Computed properties of Rb2KNaCu2As2 (Pm)

This crystal was built from RbKCuAs (Ama2) by replacing 50% of the K by Na in an ordered pattern.

The geometry is from PBEsol (VASP, 500 eV cutoff) under symmetry constraints. Single-point runs followed with the hybrid HSE06 (VASP). Values from the machine-learned potential PET-OMat-S follow a separate relaxation.

Computing times, on virtual CPUs of a shared AMD EPYC server
Method | k-points | One run
PBEsol (VASP) | 4×4×4 | not given
r2SCAN (GPAW) | 4×4×4 | 5.2 min on 8 CPUs
HSE06 (VASP) | 3×3×3 | not given
DD-r2SCANH (VASP) | 3×3×3 | not given
PET-OMat-S | n/a | under 1 s on 1 CPU
One run is the wall time to compute the 8-atom cell from scratch, at fixed geometry with those k-points, plus any analysis of its bands, orbitals and charges, which differs between methods. One run of DD-r2SCANH (VASP) leaves out the run for its permittivity.

data_Rb2KNaCu2As2
_symmetry_space_group_name_H-M 'Pm'
_symmetry_Int_Tables_number 6
_cell_length_a 6.279
_cell_length_b 5.739
_cell_length_c 6.325
_cell_angle_alpha 90
_cell_angle_beta 104.89
_cell_angle_gamma 90
loop_
_atom_site_label
_atom_site_fract_x
_atom_site_fract_y
_atom_site_fract_z
Na1 0.4807 0 0.1447
K1 0.7863 0.5 0.4793
Cu1 0.3343 0.2604 0.6829
As1 0.1337 0 0.4293
As2 0.5756 0.5 0.9293
Rb1 0.8608 0 0.8478
Rb2 0.1433 0.5 0.1547

Property | Method and value
Band gap (eV) | PBEsol gives 0.88, HSE06 gives 1.61
Formation energy (eV/atom) | PBEsol gives −0.279, PET-OMat-S gives −0.307
Volume per atom (Å³) | PBEsol gives 27.53, PET-OMat-S gives 28.99
Bulk modulus (GPa) | PBEsol gives 21, PET-OMat-S gives 17
Harmonic-mean electron mass (m_e) | PBEsol gives 0.284
Harmonic-mean hole mass (m_e) | PBEsol gives 1.59

In PBEsol the gap is indirect; the valence edge is mainly As p and Cu d; the conduction edge is mainly Cu d and As s.

At 0 K, PBEsol finds no imaginary vibration at the zone centre. Its PBEsol energy of mixing from RbKCuAs and RbNaCuAs in the Ama2 structure is −4 meV/atom.